Computed properties of Cr3MnSe8 (R-3m)

The starting structure is a calculated one from the Alexandria database (agm006023189).

Method
VASP relaxed the cell in rev-vdW-DF2, with PBE PAW potentials (Cr_pv, Mn_pv, Se), a 500 eV cutoff, Gaussian smearing of 0.1 eV. That geometry also served for r2SCAN-L (VASP). A copy was also relaxed with r2SCAN+rVV10 (VASP).

Computing times, on virtual CPUs of a shared Intel Xeon server
Method | k-points | One run
rev-vdW-DF2 (VASP) | 5×5×5 | not given
r2SCAN-L (VASP) | 5×5×5 | not given
r2SCAN+rVV10 (VASP) | 5×5×5 | not given
HSE06 (VASP) | 3×3×3 | not given
PBEsol+DMFT (w2dynamics) | 6×6×6 | 15 min on 8 CPUs
One run is the wall time to compute the 12-atom cell from scratch, at fixed geometry with those k-points, plus any analysis of its bands, orbitals and charges, which differs between methods. DMFT's k-points and times are for primitive cells, which can have fewer atoms, and one run covers its bands and all the iterations of its loop.

A machine-learned potential finds that this structure, once disturbed, distorts and gains at least 8 meV per atom. The formation energy's elemental references include antiferromagnetic fcc Mn. r2SCAN-L is an orbital-free form of r2SCAN, which takes the density's Laplacian in place of the kinetic energy density. The density of states is a broadened average over interpolated bands, and can be 20% or more from the value at the Fermi level itself. Bulk Cr3MnSe8 was computed with parallel spins. At its relaxed geometry under rev-vdW-DF2, one antiparallel start ends about 30 meV per magnetic atom higher, and no other order was tried.

Structure
The crystal is trigonal (R-3m). Its primitive cell in extended XYZ format, in Å:
12
Lattice="0 -3.9972 5.9326 3.4616 1.9986 5.9326 -3.4616 1.9986 5.9326" pbc="T T T"
Cr 1.731 -0.999 5.933
Cr 0 1.999 5.933
Cr -1.731 -0.999 5.933
Mn 0 0 0
Se 0 0 4.468
Se 0 0 13.33
Se 1.742 1.006 7.395
Se -1.742 -1.006 10.402
Se -1.742 1.006 7.395
Se 1.742 -1.006 10.402
Se 0 -2.011 7.395
Se 0 2.011 10.402

Properties
Formation energy (eV/atom): rev-vdW-DF2 gives −0.435, r2SCAN+rVV10 gives −0.654
Spin moment per atom (μB): rev-vdW-DF2 gives 0.80, r2SCAN-L gives 0.82, r2SCAN+rVV10 gives 0.83
Volume per atom (Å³): rev-vdW-DF2 gives 20.52, r2SCAN+rVV10 gives 21.00
Density of states within 0.4 eV of E_F (states/eV per atom): rev-vdW-DF2 gives 0.56, r2SCAN-L gives 0.49, r2SCAN+rVV10 gives 0.44

It has no band gap in rev-vdW-DF2, and the states at the Fermi level are mainly Cr d and Se p. Dynamical mean-field theory (PBEsol+DMFT in w2dynamics; U = 4.5 eV and J = 0.7 eV on Cr d; U = 6 eV and J = 0.76 eV on Mn d; a static U of 3 eV on Se p) describes the paramagnet at 600 K. Such results depend on U and J, and some true Mott insulators stay metals. The paramagnet is a bad metal, in which d electrons of Cr and Mn scatter too strongly to form quasiparticles, so it has no mass enhancement. It has unscreened d moments of up to 3.1 μB.